Relaxed structures: SiGe

One point defect at a time was put into SiGe: Si vacancy (site 3 of 5); Ge vacancy (site 2 of 5); Si-on-Ge antisite (site 5 of 5). The perfect cell has 30 atoms. Its lattice was held, and the atoms relaxed.

SiGe (Imm2), relaxed in PBEsol (GPAW):
{"group": "Imm2", "cell": {"a": 3.933, "b": 3.937, "c": 27.708}, "sites": [["Ge", "2a", 0, 0, 0.4517], ["Ge", "2b", 0, 0.5, 0.0996], ["Ge", "2b", 0, 0.5, 0.2996], ["Ge", "2b", 0, 0.5, 0.6996], ["Ge", "2b", 0, 0.5, 0.8994], ["Si", "2a", 0, 0, 0.0494], ["Si", "2a", 0, 0, 0.2496], ["Si", "2a", 0, 0, 0.6496], ["Si", "2a", 0, 0, 0.8497], ["Si", "2b", 0, 0.5, 0.5017]]}

SiGe (Imm2), relaxed in LDA (VASP):
{"group": "Imm2", "cell": {"a": 3.912, "b": 3.915, "c": 27.556}, "sites": [["Ge", "2a", 0, 0, 0.0996], ["Ge", "2a", 0, 0, 0.2996], ["Ge", "2a", 0, 0, 0.6996], ["Ge", "2a", 0, 0, 0.8994], ["Ge", "2b", 0, 0.5, 0.4518], ["Si", "2a", 0, 0, 0.5017], ["Si", "2b", 0, 0.5, 0.0494], ["Si", "2b", 0, 0.5, 0.2496], ["Si", "2b", 0, 0.5, 0.6496], ["Si", "2b", 0, 0.5, 0.8497]]}

A neutral Si vacancy (site 3 of 5) in SiGe (Imm2), 30-atom cell, relaxed in PBEsol (GPAW):
29
Lattice="3.9366 3.9331 0 3.9366 -7.8663 0 1.9683 1.9666 -13.8541" pbc="T T T"
Si 3.951 0.023 -13.753
Si 7.873 0 -13.754
Si 3.922 3.91 -13.753
Si 7.912 -1.992 -12.431
Si 3.897 -1.941 -12.431
Si 3.937 1.967 -12.349
Ge 5.905 -1.967 -11.111
Ge 1.95 1.8 -10.916
Ge 5.923 2.133 -10.916
Si 5.923 -3.958 -9.715
Si 5.887 0.025 -9.715
Ge 3.797 -0.018 -8.5
Ge 4.076 3.951 -8.5
Ge 3.937 -3.933 -8.309
Si 3.937 1.967 -7.081
Si 7.897 -2.007 -6.995
Si 3.913 -1.927 -6.995
Ge 5.905 -1.967 -5.6
Ge 1.989 1.979 -5.603
Ge 5.884 1.955 -5.603
Si 5.903 -3.931 -4.188
Si 1.968 0 -4.195
Si 5.907 -0.002 -4.188
Ge 3.937 -3.933 -2.786
Ge 7.869 -3.93 -2.786
Ge 3.941 -0.003 -2.786
Ge 3.932 -5.898 -1.312
Ge 3.941 -1.968 -1.312
Ge 3.937 1.967 -1.301

A neutral Ge vacancy (site 2 of 5) in SiGe (Imm2), 30-atom cell, relaxed in PBEsol (GPAW):
29
Lattice="3.9366 3.9331 0 3.9366 -7.8663 0 1.9683 1.9666 -13.8541" pbc="T T T"
Si 3.894 -0.088 -13.803
Si 7.86 -0.072 -13.796
Si 3.943 3.878 -13.802
Si 3.92 1.897 -12.463
Si 3.924 -2.042 -12.449
Si 7.852 -2.03 -12.446
Ge 5.886 -2.028 -11.024
Ge 1.95 1.91 -11.03
Ge 5.892 1.895 -11.032
Si 5.889 -3.991 -9.613
Si 5.885 -0.062 -9.613
Si 5.892 3.869 -9.617
Ge 3.918 -3.988 -8.206
Ge 3.926 -0.033 -8.194
Ge 3.917 3.852 -8.202
Si 3.875 -2 -6.802
Si 7.914 -2.045 -6.806
Si 3.906 1.914 -6.705
Ge 5.894 -2.027 -5.498
Si 1.931 1.864 -5.378
Ge 5.906 2.058 -5.275
Si 5.915 -4.029 -4.099
Si 5.86 -0.053 -4.081
Ge 4.149 3.876 -2.971
Ge 3.703 -0.101 -2.947
Ge 3.922 -4.012 -2.697
Ge 3.916 1.898 -1.441
Ge 3.946 -6.04 -1.342
Ge 3.898 -1.987 -1.333

A neutral Si-on-Ge antisite (site 5 of 5) in SiGe (Imm2), 30-atom cell, relaxed in PBEsol (GPAW):
30
Lattice="3.9366 3.9331 0 3.9366 -7.8663 0 1.9683 1.9666 -13.8541" pbc="T T T"
Si 3.906 0 -13.831
Si 7.873 0 -13.807
Si 3.967 3.934 -13.831
Si 3.93 -1.962 -12.493
Si 7.879 -1.971 -12.493
Si 3.937 1.967 -12.501
Ge 5.905 -1.967 -11.105
Ge 1.972 1.97 -11.099
Ge 5.901 1.963 -11.099
Si 5.904 -3.93 -9.712
Si 5.906 -0.003 -9.712
Si 5.905 3.933 -9.712
Ge 3.937 -3.933 -8.324
Ge 7.871 -3.931 -8.324
Ge 3.939 -0.002 -8.324
Si 3.939 -1.968 -6.934
Si 7.871 -1.965 -6.934
Si 3.937 1.967 -6.934
Ge 5.905 -1.967 -5.542
Ge 1.966 1.963 -5.547
Ge 5.908 1.97 -5.547
Si 5.911 -3.938 -4.157
Si 5.899 0.005 -4.157
Si 1.968 0 -4.149
Ge 3.937 -3.933 -2.789
Ge 3.937 0.03 -2.763
Ge 3.936 3.903 -2.763
Ge 3.942 -5.904 -1.338
Ge 3.931 -1.963 -1.338
Si 3.937 1.967 -1.336

A neutral Si-on-Ge antisite (site 5 of 5) in SiGe (Imm2), 30-atom cell, relaxed in LDA (VASP):
30
Lattice="3.9153 3.9119 0 3.9153 -7.8238 0 1.9576 1.956 -13.7778" pbc="T T T"
Si 3.885 0 -13.754
Si 3.945 3.912 -13.754
Si 7.831 0 -13.731
Si 3.909 -1.952 -12.424
Si 7.837 -1.96 -12.424
Si 3.915 1.956 -12.431
Ge 5.873 -1.956 -11.044
Ge 1.962 1.959 -11.037
Ge 5.869 1.953 -11.037
Si 5.872 -3.909 -9.659
Si 5.874 -0.003 -9.659
Si 5.873 3.912 -9.658
Ge 3.915 -3.912 -8.278
Ge 7.829 -3.91 -8.278
Ge 3.917 -0.002 -8.278
Si 3.917 -1.958 -6.896
Si 7.829 -1.954 -6.896
Si 3.915 1.956 -6.896
Ge 5.873 -1.956 -5.511
Ge 1.955 1.952 -5.516
Ge 5.876 1.96 -5.516
Si 5.879 -3.917 -4.135
Si 1.958 0 -4.126
Si 5.867 0.005 -4.135
Ge 3.915 -3.912 -2.774
Ge 3.915 0.03 -2.748
Ge 3.915 3.882 -2.748
Ge 3.921 -5.872 -1.33
Ge 3.91 -1.952 -1.33
Si 3.915 1.956 -1.329
